Relaxed structures: Al3Ga2As3Sb2

In Al3Ga2As3Sb2, every As atom was replaced by N or P. Each began in the structure of Al3Ga2As3Sb2, and the atoms and the lattice relaxed within its symmetry.

Al3Ga2P3Sb2 (R3m), held on the lattice of Al3Ga2As3Sb2, relaxed in PBE:
{"group": "R3m", "cell": {"a": 4.193, "c": 51.472}, "sites": [["Al", "3a", 0, 0, 0.0024], ["Al", "3a", 0, 0, 0.595], ["Al", "3a", 0, 0, 0.8048], ["Ga", "3a", 0, 0, 0.2], ["Ga", "3a", 0, 0, 0.3973], ["P", "3a", 0, 0, 0.1522], ["P", "3a", 0, 0, 0.35], ["P", "3a", 0, 0, 0.5479], ["Sb", "3a", 0, 0, 0.7512], ["Sb", "3a", 0, 0, 0.9491]]}
